Ag2Si3 (P-3m1)

Ag2Si3 was derived from Pt2Al3 (P-3m1) by replacing Al by Si, then replacing Pt by Ag.

How was it computed?
r2SCAN: meta-GGA DFT (VASP), gave the structure
PBEsol: plane-wave DFT (GPAW), relaxed for itself
RPA@r2SCAN: random-phase approximation (VASP), at the r2SCAN geometry
PET-OMAD-S: machine-learned potential, relaxed for itself

Computing times, on virtual CPUs of a shared Intel Xeon server
Method | k-points | One run
r2SCAN (VASP) | 11×11×7 | not given
r2SCAN (GPAW) | 11×11×7 | 2.7 min on 4 CPUs
PBEsol (GPAW) | 11×11×7 | 1.7 min on 2 CPUs
MGGAC (VASP) | 11×11×7 | not given
SCAN (GPAW) | 11×11×7 | 3.6 min on 2 CPUs
HSE06 (VASP) | 10×10×6 | not given
RPA@r2SCAN (VASP) | n/a | not given
PET-OMAD-S | n/a | under 1 s on 1 CPU
One run is the wall time to compute the 5-atom cell from scratch, at fixed geometry with those k-points, plus any analysis of its bands, orbitals and charges, which differs between methods. HSE06 (VASP) takes its exact exchange from every second k-point along each axis. The RPA's time for a cell covers about twenty starts of its program, on the primitive cell and several k-meshes, which count as one run.

The cell's proportions changed by 42% as it relaxed. A machine-learned potential finds that this structure, once disturbed, distorts and gains at least 145 meV per atom. The RPA's numerical error is about 5 meV per atom in a crystal with a clear gap and 15 in one without, or at times three times that, so it doesn't resolve smaller differences. The density of states is a broadened average over interpolated bands, and can be 20% or more from the value at the Fermi level itself.

What does the calculation predict?
Property | Method and value
Formation energy (eV/atom) | r2SCAN gives 0.454, PBEsol gives 0.345, RPA@r2SCAN gives 0.511, PET-OMAD-S gives 0.342
Volume per atom (Å³) | r2SCAN gives 18.50, PBEsol gives 17.84, PET-OMAD-S gives 17.77
Bulk modulus (GPa) | PET-OMAD-S gives 87
Density of states at E_F (states/eV per atom) | r2SCAN gives 0.26, PBEsol gives 0.30

It has no band gap in r2SCAN, and the states at the Fermi level are mainly Si p and Ag d. It has none in HSE06 either.

What is known of its stability?
At 0 K, PET-OMAD-S finds it unstable, with imaginary vibration in a supercell of 20 atoms (down to 63i cm⁻¹). In r2SCAN it is unstable against its elements.

Where are the atoms?
The crystal is trigonal, P-3m1 (No. 164), with a = 3.692 Å, c = 7.838 Å. Its sites are Si 1a (0, 0, 0), 2d (2/3, 1/3, 0.442); Ag 2d (1/3, 2/3, 0.201).